Computed properties of Al2TaNbO8 (Immm)

Al2TaNbO8 was derived from AlNbO4 (P2/m; itself made from SnO2 by substitution) by replacing 50% of the Nb by Ta in an ordered pattern.

We optimised the atoms and lattice with plane-wave PBE in Quantum ESPRESSO, keeping the symmetry. We then ran the hybrid HSE06@PBE (GPAW) and r2SCAN (Quantum ESPRESSO) on the result. For comparison we relaxed it with the machine-learned potential SevenNet-0.

Computing times, on virtual CPUs of a shared server
Method | k-points | One run
PBE (Quantum ESPRESSO) | 5×5×5 | 3.9 min on 2 CPUs
r2SCAN (Quantum ESPRESSO) | 5×5×5 | 6 min on 8 CPUs
HSE06@PBE (GPAW) | 3×3×3 | not given
SevenNet-0 | n/a | under 1 s on 1 CPU
One run is the wall time to compute the 12-atom cell from scratch, at fixed geometry with those k-points, plus any analysis of its bands, orbitals and charges, which differs between methods.

Band gap (eV): PBE gives 1.64, HSE06@PBE gives 3.56, r2SCAN gives 1.94
Formation energy (eV/atom): PBE gives −2.796, SevenNet-0 gives −2.815
Volume per atom (Å³): PBE gives 10.56, SevenNet-0 gives 10.63
Bulk modulus (GPa): SevenNet-0 gives 206

In PBE the gap is direct in this ordered cell; the valence edge is mainly O p; the conduction edge is mainly Nb d and Ta d.

At 0 K, SevenNet-0 finds no imaginary vibration at the zone centre.

{"space_group": "Immm (No. 71)", "abc_angstrom": [5.998, 6.428, 6.576], "angles": [90, 90, 90], "sites": [["O", "4g", 0, 0.3082, 0], ["O", "4h", 0, 0.192, 0.5], ["O", "8m", 0.2493, 0, 0.2003], ["Al", "4f", 0.2492, 0.5, 0], ["Ta", "2a", 0, 0, 0], ["Nb", "2b", 0.5, 0, 0]]}

Ta has 6 O at 1.98 to 1.99 Å; Nb has 6 O at 1.98 to 2.00 Å; Al has 6 O at 1.94 to 1.97 Å.